Relaxed structures: MgCdCl2Br2

In MgCdCl2Br2, every Cd atom was replaced by Ca, Hg or Pb. Each began in the structure of MgCdCl2Br2, and the atoms and the lattice relaxed within its symmetry.

MgPbCl2Br2 (Cm), held on the lattice of MgCdCl2Br2, relaxed in PBE+D3(BJ) (VASP):
{"group": "Cm", "cell": {"a": 12.484, "b": 3.82, "c": 6.632, "beta": 101.9}, "sites": [["Br", "2a", 0.1322, 0.5, 0.9162], ["Br", "2a", 0.3549, 0.5, 0.6469], ["Cl", "2a", 0.1303, 0, 0.3397], ["Cl", "2a", 0.3828, 0, 0.0899], ["Mg", "2a", 0.4978, 0.5, 0.0058], ["Pb", "2a", 0.002, 0.5, 0.5014]]}
